Relaxed structures: ZrGeO4

In ZrGeO4, one Ge atom in 4 was replaced by Be or Ir. All runs used one cell of 24 atoms, in which the atoms and the lattice relaxed.

ZrGeO4 (C2/c), relaxed in HSE06 (VASP):
{"group": "C2/c", "cell": {"a": 6.877, "b": 10.551, "c": 4.863, "beta": 135.0}, "sites": [["Ge", "4e", 0, 0.125, 0.25], ["O", "8f", 0.1716, 0.2067, 0.155], ["O", "8f", 0.2333, 0.4567, 0.3116], ["Zr", "4e", 0, 0.375, 0.75]]}

Be substituting for Ge in ZrGeO4 (C2/c), 1 in 4, spin-polarized, relaxed in HSE06 (VASP):
24
Lattice="-2.4461 2.4153 -5.258 2.4461 -2.4153 -5.258 -4.8571 -4.7953 0" pbc="T T T"
O -1.121 -0.772 -8.791
O -3.711 -4.06 -8.661
Zr -4.866 -2.389 -7.816
Be -2.42 -4.804 -7.735
O -3.231 -6.053 -7.061
O -1.608 -3.555 -7.061
O -3.263 -1.261 -7.03
O -1.612 1.278 -7.03
O -0.821 -1.281 -6.153
O -4.057 -3.47 -6.084
Zr -2.368 -2.455 -5.337
Zr 2.386 -2.357 -5.337
Ge -4.817 -0.011 -5.269
Ge -0.057 0.028 -5.269
O -3.591 -5.509 -4.353
O -1.249 -4.1 -4.353
O -3.51 -0.826 -4.443
O -1.365 0.844 -4.443
O -1.307 -1.626 -3.533
O -3.575 -3.132 -3.403
Ge 0.009 -2.406 -2.667
Zr -2.437 0.009 -2.642
O -1.608 -1.117 -0.895
O -3.229 -3.723 -0.826

Be substituting for Ge in ZrGeO4 (C2/c), 1 in 4, spin-polarized, relaxed in PBEsol (VASP) (doubtful: it relaxed to a cell whose proportions differ from the given one's by over 8%):
24
Lattice="-2.4263 2.4215 -5.2242 2.4263 -2.4215 -5.2242 -4.8533 -4.8437 0" pbc="T T T"
O -3.693 -4.043 -8.656
O -1.136 -0.821 -8.719
Be -2.427 -4.844 -7.834
Zr 0 -2.422 -7.816
Ge -2.426 0 -7.827
O -3.224 -6.099 -7.012
O -1.63 -3.588 -7.012
O -3.257 -1.306 -6.964
O -1.596 1.306 -6.964
O -4.048 -3.526 -6.069
O -0.834 -1.289 -6.105
Zr -2.428 -7.217 -5.228
Zr -2.426 -2.47 -5.228
Ge -4.818 -0.017 -5.218
Ge -0.035 0.016 -5.218
O -3.575 -5.647 -4.359
O -1.278 -4.041 -4.359
O -3.501 -0.825 -4.369
O -1.352 0.825 -4.369
O -1.29 -1.601 -3.494
O -3.587 -3.223 -3.432
Zr -2.427 -4.844 -2.631
O -1.593 -1.133 -0.88
O -3.232 -3.74 -0.844

Be substituting for Ge in ZrGeO4 (C2/c), 1 in 4, spin-polarized, relaxed in r2SCAN (VASP):
24
Lattice="-2.4505 2.4184 -5.2727 2.4505 -2.4184 -5.2727 -4.8736 -4.8094 0" pbc="T T T"
O -1.133 -0.785 -8.812
O -3.729 -4.065 -8.692
Zr -4.88 -2.398 -7.854
Be -2.43 -4.816 -7.806
O -3.24 -6.062 -7.092
O -1.619 -3.571 -7.092
O -3.276 -1.27 -7.042
O -1.611 1.284 -7.042
O -0.83 -1.288 -6.167
O -4.069 -3.481 -6.097
Zr -2.469 -7.165 -5.331
Zr -2.391 -2.467 -5.331
Ge -4.829 -0.012 -5.283
Ge -0.058 0.026 -5.283
O -3.604 -5.536 -4.371
O -1.256 -4.096 -4.371
O -3.515 -0.828 -4.45
O -1.372 0.842 -4.45
O -1.304 -1.62 -3.54
O -3.581 -3.149 -3.42
Ge 0.007 -2.412 -2.66
Zr -2.444 0.007 -2.642
O -1.607 -1.117 -0.895
O -3.241 -3.733 -0.824

Ir substituting for Ge in ZrGeO4 (C2/c), 1 in 4, spin-polarized, relaxed in HSE06 (VASP):
24
Lattice="-2.3539 2.4411 -5.2425 2.3539 -2.4411 -5.2425 -4.9525 -5.1274 0" pbc="T T T"
Zr -0.046 -0.047 -10.437
O -3.805 -4.242 -8.764
O -1.175 -0.865 -8.721
Ge -2.415 -0.061 -7.727
Ir -2.537 -5.066 -7.482
O -1.628 -3.431 -7.004
O 1.505 -1.574 -7.004
O -3.363 -1.395 -6.983
O -1.467 1.273 -6.983
O -3.914 -3.981 -6.219
O -0.903 -1.275 -6.108
Ge -0.009 0.006 -5.295
Zr -2.431 -2.517 -5.195
O -3.685 -5.942 -4.403
O -1.39 -4.19 -4.403
O -3.564 -0.948 -4.407
O -1.266 0.826 -4.407
O -3.624 -3.449 -3.521
O -1.301 -1.699 -3.478
Zr -2.537 -5.066 -2.733
Zr -2.415 -0.061 -2.652
O -3.514 -3.71 -0.976
O -1.573 -1.289 -0.865
Ge -2.467 -2.569 -0.052

Ir substituting for Ge in ZrGeO4 (C2/c), 1 in 4, spin-polarized, relaxed in PBEsol (VASP):
24
Lattice="-2.3458 2.4387 -5.2299 2.3458 -2.4387 -5.2299 -4.9669 -5.1525 0" pbc="T T T"
Zr -0.042 -0.037 -10.403
O -3.809 -4.262 -8.751
O -1.185 -0.871 -8.714
Ge -2.415 -0.069 -7.676
Ir -2.552 -5.084 -7.454
O -1.632 -3.447 -6.986
O 1.495 -1.568 -6.986
O -3.392 -1.418 -6.95
O -1.437 1.28 -6.95
O -3.914 -3.986 -6.208
O -0.936 -1.272 -6.12
Ge -0.02 0.011 -5.296
Zr -2.441 -2.539 -5.174
O -3.705 -5.963 -4.386
O -1.4 -4.204 -4.386
O -3.554 -0.963 -4.38
O -1.275 0.826 -4.38
O -3.642 -3.467 -3.522
O -1.298 -1.705 -3.484
Zr -2.552 -5.084 -2.722
Zr -2.415 -0.069 -2.655
O -3.536 -3.742 -0.978
O -1.548 -1.305 -0.89
Ge -2.464 -2.587 -0.067

Ir substituting for Ge in ZrGeO4 (C2/c), 1 in 4, spin-polarized, relaxed in r2SCAN (VASP):
24
Lattice="-2.3623 2.4503 -5.2612 2.3623 -2.4503 -5.2612 -4.9688 -5.1454 0" pbc="T T T"
Zr -0.044 -0.047 -10.474
O -3.814 -4.254 -8.799
O -1.18 -0.868 -8.754
Ge -2.423 -0.061 -7.751
Ir -2.545 -5.084 -7.512
O -1.634 -3.441 -7.03
O 1.512 -1.582 -7.03
O -3.378 -1.402 -7.008
O -1.469 1.28 -7.008
O -3.933 -3.979 -6.238
O -0.91 -1.277 -6.133
Ge -0.009 0.009 -5.314
Zr -2.44 -2.526 -5.213
O -3.695 -5.963 -4.42
O -1.396 -4.205 -4.42
O -3.574 -0.953 -4.418
O -1.272 0.83 -4.418
O -3.639 -3.464 -3.538
O -1.304 -1.705 -3.493
Zr -2.545 -5.084 -2.735
Zr -2.423 -0.061 -2.663
O -3.52 -3.739 -0.976
O -1.575 -1.296 -0.872
Ge -2.475 -2.582 -0.052
